Crystal record: Mn2HfSi2 (Pbcm)

The starting structure is that of Fe2HfSi2 (Pbcm), with Fe replaced by Mn.

VASP relaxed the atoms and the lattice in PBE, with PBE PAW potentials (Si, Mn_pv, Hf_pv), a 520 eV cutoff, Gaussian smearing of 0.1 eV and 4×4×5 k-points along the computed cell's own vectors. The spins are collinear and spin–orbit coupling is left out, so no moment has an orbital part. An atom's moment is the part within a sphere round it, so the atoms' moments needn't add up to the cell's. In a test, such moments on V to Ni lay typically 0.2 to 0.4 μB from measured ordered moments. In a test, a search of spin orders like the one below ended with antiparallel spins for three in four known antiferromagnets, and with parallel ones for seven in eight ferromagnets.

Computing times, on virtual CPUs of a shared Intel Xeon server
Method | k-points | Work | Runs | Total CPU time
PBE (VASP) | 4×4×5 | 1 cell of 20 atoms, relaxed | 4 | 3 h
A total includes any relaxation, mostly from another method's geometry, and further runs for band edges, spin states, other properties or references, whose cells and meshes can differ.

The PBE formation energy is against the pure elements, each relaxed by the same method, and has no fitted corrections. In a test on known compounds, such values lay typically 0.05 eV per atom from measured enthalpies, and over 0.18 in one case of ten. It doesn't show whether the crystal is stable against other compounds.

Property | Method and value
Net spin moment of the 20-atom cell | PBE gives 7.81 μB
Formation energy | PBE gives −0.608 eV/atom
Volume | PBE gives 13.55 Å³ per atom

In PBE the state given has parallel spins, and no gap or one of under 0.1 eV. Its spins started with sizes of 4 μB on Mn. The crystal was first relaxed from a start with parallel spins, and two other patterns of signs were then tried at that geometry. The first state is the one given. The nearest other had antiparallel spins that cancel, and lay 17 meV per atom of Mn above it. An order that wasn't tried may lie lower. The relaxation kept the symmetry of the atoms and their starting spins. Any distortions of under 0.02 Å were then averaged out.

The crystal is orthorhombic (Pbcm). Its 20-atom cell in fractional coordinates:
a, b, c = 7.503, 7.134, 5.061 Å; α, β, γ = 90°, 90°, 90°
Si 0.5817 0.5503 0.75
Si 0.4183 0.4497 0.25
Si 0.4183 0.0503 0.75
Si 0.5817 0.9497 0.25
Si 0.0466 0.75 0
Si 0.9534 0.25 0.5
Si 0.9534 0.25 0
Si 0.0466 0.75 0.5
Mn 0.8809 0.508 0.75
Mn 0.1191 0.492 0.25
Mn 0.1191 0.008 0.75
Mn 0.8809 0.992 0.25
Mn 0.3786 0.75 0
Mn 0.6214 0.25 0.5
Mn 0.6214 0.25 0
Mn 0.3786 0.75 0.5
Hf 0.75 0.899 0.75
Hf 0.25 0.101 0.25
Hf 0.25 0.399 0.75
Hf 0.75 0.601 0.25

Spin moments in μB, in the same order of atoms:
PBE: −0.05 −0.05 −0.05 −0.05 −0.01 −0.01 −0.01 −0.01 0.18 0.18 0.18 0.18 1.93 1.93 1.93 1.93 −0.09 −0.09 −0.09 −0.09